Relaxed structures: In6N5As

In In6N5As, every In atom was replaced by Al or Ga. Each began in the structure of In6N5As, and the atoms and the lattice relaxed within its symmetry.

In6N5As (P31m), relaxed in GAM (VASP):
{"group": "P31m", "cell": {"a": 6.486, "c": 6.057}, "sites": [["As", "1a", 0, 0, 0.1231], ["In", "1a", 0, 0, 0.5593], ["In", "2b", "1/3", "2/3", 0.4893], ["In", "3c", 0, 0.3798, 0.9858], ["N", "2b", "1/3", "2/3", 0.1202], ["N", "3c", 0, 0.3487, 0.6204]]}

In6N5As (P31m), relaxed in LDA (CP2K):
{"group": "P31m", "cell": {"a": 6.294, "c": 5.894}, "sites": [["As", "1a", 0, 0, 0.1245], ["In", "1a", 0, 0, 0.5634], ["In", "2b", "1/3", "2/3", 0.4887], ["In", "3c", 0, 0.3817, 0.9843], ["N", "2b", "1/3", "2/3", 0.1221], ["N", "3c", 0, 0.3483, 0.6192]]}

Ga6N5As (P31m), relaxed in GAM (VASP):
{"group": "P31m", "cell": {"a": 5.89, "c": 5.519}, "sites": [["As", "1a", 0, 0, 0.1239], ["Ga", "1a", 0, 0, 0.5584], ["Ga", "2b", "1/3", "2/3", 0.4884], ["Ga", "3c", 0, 0.3817, 0.9854], ["N", "2b", "1/3", "2/3", 0.1193], ["N", "3c", 0, 0.3516, 0.6221]]}

Ga6N5As (P31m), relaxed in HSE06 (VASP):
{"group": "P31m", "cell": {"a": 5.733, "c": 5.379}, "sites": [["As", "1a", 0, 0, 0.1254], ["Ga", "1a", 0, 0, 0.5652], ["Ga", "2b", "1/3", "2/3", 0.4877], ["Ga", "3c", 0, 0.3853, 0.9836], ["N", "2b", "1/3", "2/3", 0.1202], ["N", "3c", 0, 0.3511, 0.6209]]}

Ga6N5As (P31m), relaxed in LDA (CP2K):
{"group": "P31m", "cell": {"a": 5.712, "c": 5.373}, "sites": [["As", "1a", 0, 0, 0.1253], ["Ga", "1a", 0, 0, 0.5633], ["Ga", "2b", "1/3", "2/3", 0.4875], ["Ga", "3c", 0, 0.3843, 0.9837], ["N", "2b", "1/3", "2/3", 0.1211], ["N", "3c", 0, 0.351, 0.621]]}
